Relaxed structures: Mo2O2ICl7

Biaxial strain was applied to Mo2O2ICl7 in the (100) plane. Positive strain is tensile. Indices refer to the conventional cell of the ordered crystal (P1). On the tetragonal axes of the simpler crystal in which I and Cl aren't told apart, (100) is of the type {110}. The atoms and the rest of the lattice relaxed, so that the only stress is the imposed one.

Mo2O2ICl7 (P1), -1.5% biaxial strain in the (100) plane, relaxed in r2SCAN+rVV10 (VASP):
12
Lattice="-2.112 6.0403 -0.0039 -1.9898 0.1732 5.9855 7.8161 0.0121 -0.0004" pbc="T T T"
Mo 1.761 6.038 0.017
Mo 5.667 5.999 0.014
O 5.578 0.02 0.077
Cl 5.338 4.027 1.165
Cl 1.435 4.068 1.155
Cl -0.279 1.092 1.998
Cl 3.44 1.165 1.954
Cl 3.247 5.045 4.034
Cl -0.443 5.088 4.015
I 5.435 2.408 4.682
Cl 1.562 2.139 4.854
O -2.434 6.145 5.931

Mo2O2ICl7 (P1), -1.5% biaxial strain in the (100) plane, relaxed in rev-vdW-DF2 (VASP):
12
Lattice="-2.1063 6.0461 -0.0158 -1.9765 0.1643 6.001 7.7588 -0.0005 -0.0018" pbc="T T T"
Mo 1.715 6.037 0.004
Mo 5.592 5.992 0.006
O 3.443 6.047 0.051
Cl 1.407 4.049 1.139
Cl 5.306 4.001 1.151
Cl -0.286 1.097 2.013
Cl 3.431 1.161 1.972
Cl 3.231 5.029 4.021
Cl -0.47 5.077 4.003
I 5.392 2.402 4.691
Cl 1.564 2.14 4.867
O -2.417 6.155 5.946

Mo2O2ICl7 (P1), -0.75% biaxial strain in the (100) plane, relaxed in r2SCAN+rVV10 (VASP):
12
Lattice="-2.1281 6.0863 0.0054 -2.0037 0.1848 5.9676 7.8757 0.0121 0.0014" pbc="T T T"
Mo 5.72 6.048 0.025
Mo 1.784 6.081 0.025
O 5.615 0.017 0.077
Cl 1.441 4.115 1.165
Cl 5.378 4.076 1.174
Cl 3.469 1.167 1.948
Cl -0.284 1.092 1.997
Cl -0.451 5.136 4.012
Cl 3.278 5.102 4.032
I 5.473 2.427 4.674
Cl 1.58 2.145 4.833
O -2.458 6.207 5.923

Mo2O2ICl7 (P1), -0.75% biaxial strain in the (100) plane, relaxed in rev-vdW-DF2 (VASP):
12
Lattice="-2.1223 6.0922 -0.0084 -1.9909 0.174 5.9846 7.818 -0.0006 -0.0008" pbc="T T T"
Mo 5.646 6.041 0.014
Mo 1.739 6.08 0.009
O 3.464 6.089 0.055
Cl 1.412 4.097 1.148
Cl 5.344 4.05 1.158
Cl -0.294 1.096 2.012
Cl 3.461 1.162 1.966
Cl -0.481 5.124 4
Cl 3.263 5.084 4.017
I 5.428 2.419 4.685
Cl 1.58 2.145 4.849
O -2.44 6.216 5.938

Mo2O2ICl7 (P1), +0.75% biaxial strain in the (100) plane, relaxed in r2SCAN+rVV10 (VASP):
12
Lattice="-2.1602 6.1783 0.0219 -2.0343 0.2033 5.9353 7.9947 0.0123 0.0008" pbc="T T T"
Mo 5.823 6.145 0.039
Mo 1.829 6.168 0.038
O 3.527 6.188 0.094
Cl 1.455 4.211 1.183
Cl 5.461 4.174 1.184
Cl 3.528 1.168 1.936
Cl -0.295 1.088 1.996
Cl -0.47 5.231 4.006
Cl 3.337 5.214 4.022
I 5.547 2.461 4.657
Cl 1.613 2.155 4.795
O -2.509 6.327 5.906

Mo2O2ICl7 (P1), +0.75% biaxial strain in the (100) plane, relaxed in rev-vdW-DF2 (VASP):
12
Lattice="-2.1544 6.1842 0.0057 -2.02 0.191 5.9537 7.9362 -0.0006 0.0005" pbc="T T T"
Mo 5.751 6.137 0.028
Mo 1.786 6.167 0.02
O 3.505 6.176 0.065
Cl 5.422 4.149 1.168
Cl 1.427 4.194 1.165
Cl -0.306 1.093 2.009
Cl 3.52 1.163 1.954
Cl -0.5 5.218 3.994
Cl 3.322 5.193 4.009
I 5.504 2.45 4.67
Cl 1.61 2.153 4.814
O -2.488 6.332 5.921

Mo2O2ICl7 (P1), +1.5% biaxial strain in the (100) plane, relaxed in r2SCAN+rVV10 (VASP):
12
Lattice="-2.1763 6.2243 0.029 -2.0488 0.2117 5.9199 8.0543 0.0124 0.0018" pbc="T T T"
Mo 1.851 6.212 0.045
Mo 5.874 6.193 0.046
O 3.546 6.232 0.1
Cl 5.503 4.223 1.189
Cl 1.463 4.259 1.192
Cl 3.557 1.169 1.931
Cl -0.3 1.086 1.995
Cl -0.478 5.279 4.003
Cl 3.367 5.269 4.018
I 5.586 2.475 4.649
Cl 1.629 2.159 4.777
O -2.534 6.385 5.897

Mo2O2ICl7 (P1), +1.5% biaxial strain in the (100) plane, relaxed in rev-vdW-DF2 (VASP):
12
Lattice="-2.1704 6.2303 0.0124 -2.0349 0.1989 5.9393 7.9953 -0.0006 0.0007" pbc="T T T"
Mo 1.809 6.211 0.026
Mo 5.803 6.185 0.033
O 3.525 6.219 0.07
Cl 1.435 4.243 1.173
Cl 5.462 4.198 1.172
Cl 3.549 1.164 1.948
Cl -0.311 1.091 2.008
Cl 3.35 5.248 4.005
Cl -0.508 5.265 3.992
I 5.542 2.464 4.663
Cl 1.624 2.156 4.797
O -2.513 6.389 5.913

Mo2O2ICl7 (P1), +1.5% biaxial strain in the (100) plane, other dimensions held, relaxed in r2SCAN+rVV10 (VASP):
12
Lattice="-2.1764 6.2243 0.014 -2.0493 0.1969 5.9503 8.0543 0.0124 0.0011" pbc="T T T"
Mo 1.85 6.213 0.029
Mo 5.874 6.192 0.031
O 5.722 0.011 0.069
Cl 5.5 4.225 1.178
Cl 1.467 4.26 1.178
Cl 3.558 1.168 1.933
Cl -0.3 1.088 1.995
Cl -0.48 5.265 4.017
Cl 3.367 5.251 4.033
I 5.591 2.457 4.673
Cl 1.624 2.144 4.807
O -2.535 6.367 5.915

Mo2O2ICl7 (P1), +1.5% biaxial strain in the (100) plane, other dimensions held, relaxed in rev-vdW-DF2 (VASP):
12
Lattice="-2.1705 6.2303 -0.0008 -2.0353 0.1858 5.9689 7.9953 -0.0006 0.0001" pbc="T T T"
Mo 1.809 6.211 0.012
Mo 5.802 6.185 0.02
O 3.525 6.219 0.054
Cl 1.436 4.243 1.159
Cl 5.461 4.2 1.16
Cl -0.313 1.092 2.008
Cl 3.551 1.16 1.952
Cl 3.352 5.234 4.02
Cl -0.512 5.256 4.005
I 5.543 2.448 4.687
Cl 1.622 2.144 4.829
O -2.514 6.376 5.931
